Crystal record: FeNiCl4 (Cmmm)

This crystal was derived from CoNiF4 (Cmmm; itself made from CoF2 by substitution) by replacing Co by Fe, then replacing F by Cl.

Method
Structure relaxed by PBE in our DFT code. Also run on that structure: the hybrid HSEsol (our DFT code). Relaxed separately: r2SCAN (our DFT code).

Computing times, on virtual CPUs of a shared Intel Xeon (Granite Rapids) server
Method | k-points | One run
PBE (our DFT code) | 7×7×10 | 2.6 min on 2 CPUs
r2SCAN (our DFT code) | 7×7×10 | 1.8 min on 2 CPUs
HSEsol (our DFT code) | 4×4×6 | 3.8 min on 4 CPUs
One run is the wall time to compute the 6-atom cell from scratch, at fixed geometry with those k-points, plus any analysis of its bands, orbitals and charges, which differs between methods.

The density of states is a broadened average over interpolated bands, and can be 20% or more from the value at the Fermi level itself. Bulk FeNiCl4 was computed with one antiparallel order, which can lower its symmetry. At its relaxed geometry under PBE, the parallel order ends within 15 meV per magnetic atom, so the true order is left open.

Structure
The crystal is orthorhombic (Cmmm). Its primitive cell in fractional coordinates:
a, b, c = 5.835, 5.835, 3.544 Å; α, β, γ = 90°, 90°, 91.61°
Cl 0.6975 0.3025 0
Cl 0.3025 0.6975 0
Cl 0.1934 0.1934 0.5
Cl 0.8066 0.8066 0.5
Fe 0.5 0.5 0.5
Ni 0 0 0

Properties
Property | PBE | r2SCAN | HSEsol
Band gap (eV) | 0.00 | 0.32 | n/a
Formation energy (eV/atom) | −0.660 | −1.044 | n/a
Spin moment per atom (μB) | 0.39 | 0.33 | 0.33
Volume per atom (Å³) | 20.11 | 19.80 | n/a
Density of states at E_F (states/eV per atom) | 0.78 | n/a | n/a

It has no band gap in PBE, and the states at the Fermi level are mainly Fe d and Ni d. Local-orbital PBEsol in the program SIESTA disagrees on the volume per atom, giving 18.19 Å³.